Relaxed structures: Ti4Ni2O

In Ti4Ni2O, one Ti atom in 16 (16-fold site) was replaced by Sn or Hf. All runs used one cell of 28 atoms, in which the atoms and the lattice relaxed.

Sn substituting for Ti (16-fold site) in Ti4Ni2O (Fd-3m), 1 in 16, spin-polarized, relaxed in PBEsol:
{"group": "Imm2", "cell": {"a": 7.796, "b": 8.187, "c": 11.158}, "sites": [["Ni", "4c", 0.1628, 0.5, 0.3354], ["Ni", "4c", 0.1698, 0, 0.4142], ["Ni", "4d", 0, 0.1746, 0.583], ["Ni", "4d", 0, 0.3197, 0.1647], ["O", "4c", 0.2483, 0.5, 0.6248], ["O", "4d", 0, 0.225, 0.8672], ["Sn", "2b", 0, 0.5, 0.9597], ["Ti", "2a", 0, 0, 0.1826], ["Ti", "2a", 0, 0, 0.8099], ["Ti", "2b", 0, 0.5, 0.5657], ["Ti", "4c", 0.2437, 0, 0.6296], ["Ti", "4d", 0, 0.249, 0.3735], ["Ti", "8e", 0.1813, 0.3183, 0.7511], ["Ti", "8e", 0.1842, 0.1781, 0.9982]]}

Sn substituting for Ti (16-fold site) in Ti4Ni2O (Fd-3m), 1 in 16, spin-polarized, relaxed in r2SCAN (doubtful):
{"group": "Imm2", "cell": {"a": 7.889, "b": 8.205, "c": 11.257}, "sites": [["Ni", "4c", 0.1599, 0.5, 0.3344], ["Ni", "4c", 0.1705, 0, 0.4159], ["Ni", "4d", 0, 0.1678, 0.5812], ["Ni", "4d", 0, 0.3271, 0.1685], ["O", "4c", 0.2482, 0.5, 0.6245], ["O", "4d", 0, 0.2249, 0.8669], ["Sn", "2b", 0, 0.5, 0.9586], ["Ti", "2a", 0, 0, 0.1835], ["Ti", "2a", 0, 0, 0.8091], ["Ti", "2b", 0, 0.5, 0.5649], ["Ti", "4c", 0.2455, 0, 0.6291], ["Ti", "4d", 0, 0.2478, 0.3737], ["Ti", "8e", 0.1816, 0.3165, 0.7501], ["Ti", "8e", 0.1835, 0.1786, 0.9987]]}

Sn substituting for Ti (16-fold site) in Ti4Ni2O (Fd-3m), 1 in 16, spin-polarized, relaxed in HSE06 (doubtful):
{"group": "Imm2", "cell": {"a": 7.912, "b": 8.183, "c": 11.245}, "sites": [["Ni", "4c", 0.1599, 0.5, 0.332], ["Ni", "4c", 0.1646, 0, 0.4164], ["Ni", "4d", 0, 0.1633, 0.58], ["Ni", "4d", 0, 0.3353, 0.1688], ["O", "4c", 0.2479, 0.5, 0.6252], ["O", "4d", 0, 0.2251, 0.8674], ["Sn", "2b", 0, 0.5, 0.957], ["Ti", "2a", 0, 0, 0.1861], ["Ti", "2a", 0, 0, 0.8107], ["Ti", "2b", 0, 0.5, 0.5638], ["Ti", "4c", 0.2454, 0, 0.6287], ["Ti", "4d", 0, 0.2506, 0.3738], ["Ti", "8e", 0.1814, 0.3159, 0.7499], ["Ti", "8e", 0.1842, 0.178, 0.9996]]}

Hf substituting for Ti (16-fold site) in Ti4Ni2O (Fd-3m), 1 in 16, spin-polarized, relaxed in PBEsol:
{"group": "Imm2", "cell": {"a": 7.927, "b": 7.99, "c": 11.196}, "sites": [["Hf", "2b", 0, 0.5, 0.9376], ["Ni", "4c", 0.1679, 0.5, 0.3353], ["Ni", "4c", 0.1698, 0, 0.4132], ["Ni", "4d", 0, 0.1746, 0.5858], ["Ni", "4d", 0, 0.3281, 0.1627], ["O", "4c", 0.2499, 0, 0.126], ["O", "4d", 0, 0.2442, 0.8739], ["Ti", "2a", 0, 0, 0.1824], ["Ti", "2a", 0, 0, 0.8169], ["Ti", "2b", 0, 0.5, 0.57], ["Ti", "4c", 0.2457, 0, 0.6274], ["Ti", "4d", 0, 0.2506, 0.3752], ["Ti", "8e", 0.1844, 0.1785, 0.9997], ["Ti", "8e", 0.1847, 0.3154, 0.7488]]}

Hf substituting for Ti (16-fold site) in Ti4Ni2O (Fd-3m), 1 in 16, spin-polarized, relaxed in r2SCAN (doubtful):
{"group": "Imm2", "cell": {"a": 7.995, "b": 8.042, "c": 11.32}, "sites": [["Hf", "2b", 0, 0.5, 0.9378], ["Ni", "4c", 0.1625, 0.5, 0.3328], ["Ni", "4c", 0.1654, 0, 0.4191], ["Ni", "4d", 0, 0.1648, 0.5808], ["Ni", "4d", 0, 0.3376, 0.1653], ["O", "4c", 0.2496, 0, 0.1262], ["O", "4d", 0, 0.245, 0.8738], ["Ti", "2a", 0, 0, 0.1847], ["Ti", "2a", 0, 0, 0.8165], ["Ti", "2b", 0, 0.5, 0.5674], ["Ti", "4c", 0.2455, 0, 0.6287], ["Ti", "4d", 0, 0.249, 0.3741], ["Ti", "8e", 0.1846, 0.3147, 0.748], ["Ti", "8e", 0.1849, 0.1791, 0.9999]]}

Hf substituting for Ti (16-fold site) in Ti4Ni2O (Fd-3m), 1 in 16, spin-polarized, relaxed in HSE06 (doubtful):
{"group": "Imm2", "cell": {"a": 7.98, "b": 8.038, "c": 11.319}, "sites": [["Hf", "2b", 0, 0.5, 0.9362], ["Ni", "4c", 0.1615, 0.5, 0.3317], ["Ni", "4c", 0.1653, 0, 0.42], ["Ni", "4d", 0, 0.1633, 0.5806], ["Ni", "4d", 0, 0.3387, 0.1657], ["O", "4c", 0.2495, 0, 0.1266], ["O", "4d", 0, 0.2442, 0.8737], ["Ti", "2a", 0, 0, 0.1853], ["Ti", "2a", 0, 0, 0.8167], ["Ti", "2b", 0, 0.5, 0.5671], ["Ti", "4c", 0.2453, 0, 0.6287], ["Ti", "4d", 0, 0.2489, 0.3747], ["Ti", "8e", 0.1841, 0.1773, 0.0001], ["Ti", "8e", 0.1846, 0.3148, 0.7478]]}
